Relaxed structures: Mg6SiSnGe

Biaxial strain was applied to Mg6SiSnGe in the (010) plane. Positive strain is tensile. Indices refer to the conventional cell of the ordered crystal (Imm2). The atoms and the rest of the lattice relaxed, so that the only stress is the imposed one.

Mg6SiSnGe (Imm2), +0.8% biaxial strain in the (010) plane, relaxed in PBE (GPAW):
{"group": "Imm2", "cell": {"a": 4.661, "b": 6.508, "c": 13.926}, "sites": [["Ge", "2a", 0, 0, 0.666], ["Mg", "4d", 0, 0.2373, 0.8345], ["Mg", "4d", 0, 0.2546, 0.1604], ["Mg", "4d", 0, 0.2576, 0.5051], ["Si", "2a", 0, 0, 0.0007], ["Sn", "2a", 0, 0, 0.3333]]}

Mg6SiSnGe (Imm2), +1.6% biaxial strain in the (010) plane, relaxed in PBE (GPAW):
{"group": "Imm2", "cell": {"a": 4.698, "b": 6.481, "c": 14.036}, "sites": [["Ge", "2a", 0, 0, 0.6662], ["Mg", "4d", 0, 0.2379, 0.8346], ["Mg", "4d", 0, 0.2544, 0.1601], ["Mg", "4d", 0, 0.2573, 0.5053], ["Si", "2a", 0, 0, 0.0006], ["Sn", "2a", 0, 0, 0.3332]]}

Mg6SiSnGe (Imm2), +2.4% biaxial strain in the (010) plane, relaxed in PBE (GPAW):
{"group": "Imm2", "cell": {"a": 4.735, "b": 6.454, "c": 14.147}, "sites": [["Ge", "2a", 0, 0, 0.6664], ["Mg", "4d", 0, 0.2384, 0.8347], ["Mg", "4d", 0, 0.2543, 0.1599], ["Mg", "4d", 0, 0.2571, 0.5054], ["Si", "2a", 0, 0, 0.0004], ["Sn", "2a", 0, 0, 0.3332]]}

Mg6SiSnGe (Imm2), +2.4% biaxial strain in the (010) plane, other dimensions held, relaxed in PBE (GPAW):
{"group": "Imm2", "cell": {"a": 4.735, "b": 6.534, "c": 14.147}, "sites": [["Ge", "2a", 0, 0, 0.6662], ["Mg", "4d", 0, 0.2379, 0.8347], ["Mg", "4d", 0, 0.2544, 0.16], ["Mg", "4d", 0, 0.2573, 0.5053], ["Si", "2a", 0, 0, 0.0006], ["Sn", "2a", 0, 0, 0.3332]]}
